Crystal record: ZnBH5 (C2/c)

This crystal was built from ZnBF5 (C2/c) by replacing F by H.

HSE06: hybrid DFT (VASP), gave the structure
r2SCAN: meta-GGA DFT (VASP), relaxed for itself
SevenNet-l3i5: machine-learned potential, relaxed for itself

Computing times, on virtual CPUs of a shared Intel Xeon server
Method | k-points | One run
HSE06 (VASP) | 4×4×3 | 3.6 min on 6 CPUs
r2SCAN (VASP) | 7×7×5 | 4.1 min on 2 CPUs
OFR2 (VASP) | 7×7×5 | 6 min on 1 CPU
r2SCANh (VASP) | 4×4×3 | 1.9 min on 8 CPUs
SevenNet-l3i5 | n/a | 1.5 s on 1 CPU
One run is the wall time to compute the 14-atom cell from scratch, at fixed geometry with those k-points, plus any analysis of its bands, orbitals and charges, which differs between methods. Semilocal runs correct the energies, forces and stresses of HSE06 (VASP) for a coarse k-mesh, and a single run's time leaves them out.

A machine-learned potential finds that this structure, once disturbed, distorts and gains at least 39 meV per atom. The HSE06 k-mesh is coarse, which can put its gap about 0.05 eV off.

The crystal is monoclinic (C2/c). Its primitive cell in POSCAR format:
ZnBH5
1.0
3.1451 -3.5197 0.0612
3.1451 3.5197 0.0612
-2.8087 0 5.34
B H Zn
2 10 2
Direct
0.6447 0.3553 0.25
0.3553 0.6447 0.75
0.0982 0.9018 0.25
0.9018 0.0982 0.75
0.6671 0.1881 0.3729
0.3329 0.8119 0.6271
0.8119 0.3329 0.1271
0.1881 0.6671 0.8729
0.6995 0.6192 0.3914
0.3005 0.3808 0.6086
0.3808 0.3005 0.1086
0.6192 0.6995 0.8914
0 0 0
0 0 0.5

At 0 K, SevenNet-l3i5 finds it unstable, with imaginary vibration at the zone centre (down to 94i cm⁻¹). In HSE06 it is unstable against its elements.

Property | Method and value
Band gap (eV) | HSE06 gives 3.83, r2SCAN gives 2.85
Formation energy (eV/atom) | HSE06 gives 0.038, r2SCAN gives 0.024, SevenNet-l3i5 gives 0.052
Volume per atom (Å³) | HSE06 gives 8.53, r2SCAN gives 8.26, SevenNet-l3i5 gives 8.04
Bulk modulus (GPa) | SevenNet-l3i5 gives 37
Harmonic-mean electron mass (m_e) | HSE06 gives 0.531, r2SCAN gives 0.500

In HSE06 the gap is indirect. Local-orbital LDA in the program SIESTA disagrees on the volume per atom, giving 7.37 Å³.